Trigonal SrCa2O3 from first principles

The starting structure is a calculated one from the Open Quantum Materials Database.

r2SCAN: meta-GGA DFT (our DFT code), gave the structure
HSE06: hybrid DFT (Quantum ESPRESSO), at the r2SCAN geometry
PBEsol: plane-wave DFT (VASP), relaxed for itself
MACE-MPA-0+D3(BJ): machine-learned potential, relaxed for itself

Computing times, on virtual CPUs of a shared Intel Xeon server
Method | k-points | One run
r2SCAN (our DFT code) | 9×9×3 | 42 s on 1 CPU
PBEsol (VASP) | 9×9×3 | not given
v2-sregTM (VASP) | 9×9×3 | not given
r2SCAN+rVV10 (our DFT code) | 9×9×3 | 19 s on 1 CPU
HSE06 (Quantum ESPRESSO) | 5×5×2 | not given
DSH (our DFT code) | 5×5×2 | 57 s on 1 CPU
HSE06+BSE (VASP) | 9×9×3 | not given
MACE-MPA-0+D3(BJ) | n/a | under 1 s on 1 CPU
One run is the wall time to compute the 6-atom cell from scratch, at fixed geometry with those k-points, plus any analysis of its bands, orbitals and charges, which differs between methods. One run of DSH (our DFT code) leaves out the run for its permittivity. The time of a method with +BSE in its name includes its semilocal bands and screening, but not the run whose gap it borrows.

The HSE06 k-mesh misses a band edge, which was reached by a step of 0.21 eV along the r2SCAN bands.

Property | r2SCAN | HSE06 | PBEsol | MACE-MPA-0+D3(BJ)
Band gap (eV) | 3.95 | 4.96 | 3.29 | n/a
Formation energy (eV/atom) | −3.115 | n/a | −2.967 | −3.136
Volume per atom (Å³) | 14.87 | n/a | 14.68 | 14.82
Mean static permittivity | 15.3 | n/a | 16.9 | n/a
Bulk modulus (GPa) | n/a | n/a | 107 | 106
Harmonic-mean electron mass (m_e) | 0.551 | n/a | 0.531 | n/a
Harmonic-mean hole mass (m_e) | 0.89 | n/a | 0.81 | n/a
Long-wavelength refractive index | 1.88 | n/a | 1.97 | n/a

In r2SCAN the gap is indirect; the valence edge is mainly O p; the conduction edge is mainly Ca d and Sr d. The hybrid DSH in our DFT code disagrees on the band gap, giving 6.68 eV. Excitons were added by the Bethe-Salpeter equation (HSE06+BSE, in VASP), on PBEsol bands moved rigidly to the gap of HSE06. The equation's k-mesh and limited bands can put its refractive index 5% off, or 10% near the absorption edge. HSE06's gap is often 1 to 3 eV too narrow in a wide-gap crystal, and about 1 eV in a thin film, which puts the excitons too low by as much, and an index up to 15% too high. In HSE06+BSE, the mean refractive index at 589 nm is 2.03.

At 0 K, r2SCAN finds no imaginary vibration at the zone centre.

Trigonal, P-3m1 (No. 164), with a = 3.474 Å, c = 8.535 Å
O 1b (0, 0, 1/2), 2d (2/3, 1/3, 0.180)
Ca 2d (1/3, 2/3, 0.340)
Sr 1a (0, 0, 0)

Sr has 6 O at 2.53 Å; Ca has 6 O at 2.43 Å.